Relaxed structures: AuCuZn

In AuCuZn, every Zn atom was replaced by Al, Ga or Ag. Each began in the structure of AuCuZn, and the atoms and the lattice relaxed within its symmetry.

AuCuZn (P3m1), relaxed in PBEsol (our DFT code):
{"group": "P3m1", "cell": {"a": 4.211, "c": 2.734}, "sites": [["Au", "1b", "1/3", "2/3", 0.4436], ["Cu", "1a", 0, 0, 0.9917], ["Zn", "1c", "2/3", "1/3", 0.8766]]}

AuCuZn (P3m1), relaxed in vdW-DF-cx (VASP):
{"group": "P3m1", "cell": {"a": 4.229, "c": 2.746}, "sites": [["Au", "1b", "1/3", "2/3", 0.4437], ["Cu", "1a", 0, 0, 0.9962], ["Zn", "1c", "2/3", "1/3", 0.872]]}

AuCuZn (P3m1), relaxed in r2SCAN-L (VASP):
{"group": "P3m1", "cell": {"a": 4.259, "c": 2.805}, "sites": [["Au", "1b", "1/3", "2/3", 0.4423], ["Cu", "1a", 0, 0, 0.9791], ["Zn", "1c", "2/3", "1/3", 0.8905]]}

AuCuZn (P3m1), relaxed in HSE06 (our DFT code):
{"group": "P3m1", "cell": {"a": 4.249, "c": 2.807}, "sites": [["Au", "1b", "1/3", "2/3", 0.4446], ["Cu", "1a", 0, 0, 0.008], ["Zn", "1c", "2/3", "1/3", 0.8593]]}

AuCuZn (P3m1), relaxed in HSEsol (our DFT code):
{"group": "P3m1", "cell": {"a": 4.193, "c": 2.773}, "sites": [["Au", "1b", "1/3", "2/3", 0.4429], ["Cu", "1a", 0, 0, 0.9963], ["Zn", "1c", "2/3", "1/3", 0.8727]]}

AuCuAl (P3m1), unstable to distortion according to a learned potential, relaxed in PBEsol (our DFT code):
{"group": "P3m1", "cell": {"a": 4.237, "c": 2.784}, "sites": [["Al", "1c", "2/3", "1/3", 0.8006], ["Au", "1b", "1/3", "2/3", 0.4628], ["Cu", "1a", 0, 0, 0.0485]]}

AuCuAl (P3m1), unstable to distortion according to a learned potential, relaxed in r2SCAN-L (VASP):
{"group": "P3m1", "cell": {"a": 4.274, "c": 2.821}, "sites": [["Al", "1c", "2/3", "1/3", 0.7851], ["Au", "1b", "1/3", "2/3", 0.4743], ["Cu", "1a", 0, 0, 0.0525]]}

AuCuAl (P3m1), unstable to distortion according to a learned potential, relaxed in HSE06 (our DFT code):
{"group": "P3m1", "cell": {"a": 4.274, "c": 2.804}, "sites": [["Al", "1c", "2/3", "1/3", 0.7931], ["Au", "1b", "1/3", "2/3", 0.466], ["Cu", "1a", 0, 0, 0.0528]]}

AuCuAl (P3m1), unstable to distortion according to a learned potential, relaxed in HSEsol (our DFT code):
{"group": "P3m1", "cell": {"a": 4.235, "c": 2.772}, "sites": [["Al", "1c", "2/3", "1/3", 0.8072], ["Au", "1b", "1/3", "2/3", 0.4582], ["Cu", "1a", 0, 0, 0.0465]]}

AuCuGa (P3m1), unstable to distortion according to a learned potential, relaxed in PBEsol (our DFT code):
{"group": "P3m1", "cell": {"a": 4.26, "c": 2.808}, "sites": [["Au", "1b", "1/3", "2/3", 0.4867], ["Cu", "1a", 0, 0, 0.0228], ["Ga", "1c", "2/3", "1/3", 0.8024]]}

AuCuGa (P3m1), unstable to distortion according to a learned potential, relaxed in r2SCAN-L (VASP):
{"group": "P3m1", "cell": {"a": 4.315, "c": 2.867}, "sites": [["Au", "1b", "1/3", "2/3", 0.4994], ["Cu", "1a", 0, 0, 0.0165], ["Ga", "1c", "2/3", "1/3", 0.7961]]}

AuCuGa (P3m1), unstable to distortion according to a learned potential, relaxed in HSE06 (our DFT code):
{"group": "P3m1", "cell": {"a": 4.329, "c": 2.83}, "sites": [["Au", "1b", "1/3", "2/3", 0.5131], ["Cu", "1a", 0, 0, 0.0474], ["Ga", "1c", "2/3", "1/3", 0.7514]]}

AuCuGa (P3m1), unstable to distortion according to a learned potential, relaxed in HSEsol (our DFT code):
{"group": "P3m1", "cell": {"a": 4.263, "c": 2.798}, "sites": [["Au", "1b", "1/3", "2/3", 0.4926], ["Cu", "1a", 0, 0, 0.0354], ["Ga", "1c", "2/3", "1/3", 0.7838]]}

AuCuAg (P3m1), relaxed in PBEsol (our DFT code):
{"group": "P3m1", "cell": {"a": 4.373, "c": 2.751}, "sites": [["Ag", "1c", "2/3", "1/3", 0.8067], ["Au", "1b", "1/3", "2/3", 0.3788], ["Cu", "1a", 0, 0, 0.1264]]}

AuCuAg (P3m1), relaxed in vdW-DF-cx (VASP):
{"group": "P3m1", "cell": {"a": 4.387, "c": 2.757}, "sites": [["Ag", "1c", "2/3", "1/3", 0.8073], ["Au", "1b", "1/3", "2/3", 0.3807], ["Cu", "1a", 0, 0, 0.1239]]}

AuCuAg (P3m1), relaxed in r2SCAN-L (VASP):
{"group": "P3m1", "cell": {"a": 4.464, "c": 2.8}, "sites": [["Ag", "1c", "2/3", "1/3", 0.7999], ["Au", "1b", "1/3", "2/3", 0.3561], ["Cu", "1a", 0, 0, 0.1559]]}

AuCuAg (P3m1), relaxed in HSE06 (our DFT code):
{"group": "P3m1", "cell": {"a": 4.453, "c": 2.79}, "sites": [["Ag", "1c", "2/3", "1/3", 0.8068], ["Au", "1b", "1/3", "2/3", 0.3803], ["Cu", "1a", 0, 0, 0.1248]]}

AuCuAg (P3m1), relaxed in HSEsol (our DFT code):
{"group": "P3m1", "cell": {"a": 4.385, "c": 2.756}, "sites": [["Ag", "1c", "2/3", "1/3", 0.8097], ["Au", "1b", "1/3", "2/3", 0.3858], ["Cu", "1a", 0, 0, 0.1163]]}

AuCuAl (P3m1), held on the lattice of AuCuZn, relaxed in r2SCAN (our DFT code):
{"group": "P3m1", "cell": {"a": 4.226, "c": 2.764}, "sites": [["Al", "1c", "2/3", "1/3", 0.7989], ["Au", "1b", "1/3", "2/3", 0.4612], ["Cu", "1a", 0, 0, 0.0518]]}

AuCuAl (P3m1), held on the lattice of AuCuZn, relaxed in PBEsol (our DFT code):
{"group": "P3m1", "cell": {"a": 4.211, "c": 2.734}, "sites": [["Al", "1c", "2/3", "1/3", 0.8117], ["Au", "1b", "1/3", "2/3", 0.4575], ["Cu", "1a", 0, 0, 0.0427]]}

AuCuAl (P3m1), held on the lattice of AuCuZn, relaxed in r2SCAN-L (VASP):
{"group": "P3m1", "cell": {"a": 4.259, "c": 2.805}, "sites": [["Al", "1c", "2/3", "1/3", 0.792], ["Au", "1b", "1/3", "2/3", 0.4707], ["Cu", "1a", 0, 0, 0.0492]]}

AuCuAl (P3m1), held on the lattice of AuCuZn, relaxed in HSE06 (our DFT code):
{"group": "P3m1", "cell": {"a": 4.249, "c": 2.807}, "sites": [["Al", "1c", "2/3", "1/3", 0.7966], ["Au", "1b", "1/3", "2/3", 0.4641], ["Cu", "1a", 0, 0, 0.0513]]}

AuCuAl (P3m1), held on the lattice of AuCuZn, relaxed in HSEsol (our DFT code):
{"group": "P3m1", "cell": {"a": 4.193, "c": 2.773}, "sites": [["Al", "1c", "2/3", "1/3", 0.8116], ["Au", "1b", "1/3", "2/3", 0.4567], ["Cu", "1a", 0, 0, 0.0435]]}
